Ti3MoSe4Te4 (P3m1)

This crystal was built from W3MoSe4Te4 (P3m1; itself made from WSe2 by substitution) by replacing W by Ti.

How was it computed?
VASP relaxed the cell in rev-vdW-DF2, with PBE PAW potentials (Ti_sv, Se, Mo_sv, Te), a 450 eV cutoff, Gaussian smearing of 0.1 eV.

Computing times, on virtual CPUs of a shared server
Method | k-points | One run
rev-vdW-DF2 (VASP) | 10×10×1 | 4.7 min on 6 CPUs
One run is the wall time to compute the 12-atom cell from scratch, at fixed geometry with those k-points, plus any analysis of its bands, orbitals and charges, which differs between methods.

The density of states is a broadened average over interpolated bands, and can be 20% or more from the value at the Fermi level itself.

Where are the atoms?
data_Ti3MoSe4Te4
_symmetry_space_group_name_H-M 'P3m1'
_symmetry_Int_Tables_number 156
_cell_length_a 3.535
_cell_length_b 3.535
_cell_length_c 26.599
_cell_angle_alpha 90
_cell_angle_beta 90
_cell_angle_gamma 120
loop_
_atom_site_label
_atom_site_fract_x
_atom_site_fract_y
_atom_site_fract_z
Se1 0.6667 0.3333 0.0524
Se2 0.3333 0.6667 0.9366
Se3 0.3333 0.6667 0.8163
Se4 0.6667 0.3333 0.5685
Mo1 0.3333 0.6667 0.6275
Te1 0.3333 0.6667 0.4483
Te2 0.6667 0.3333 0.1811
Te3 0.3333 0.6667 0.3087
Te4 0.6667 0.3333 0.6967
Ti1 0.6667 0.3333 0.3783
Ti2 0.3333 0.6667 0.1088
Ti3 0.6667 0.3333 0.8767

What does the calculation predict?
Formation energy (eV/atom): rev-vdW-DF2 gives −0.706
Volume per atom (Å³): rev-vdW-DF2 gives 23.99
Density of states within 0.4 eV of E_F (states/eV per atom): rev-vdW-DF2 gives 0.57

It has no band gap in rev-vdW-DF2, and the states at the Fermi level are mainly Ti d and Te p.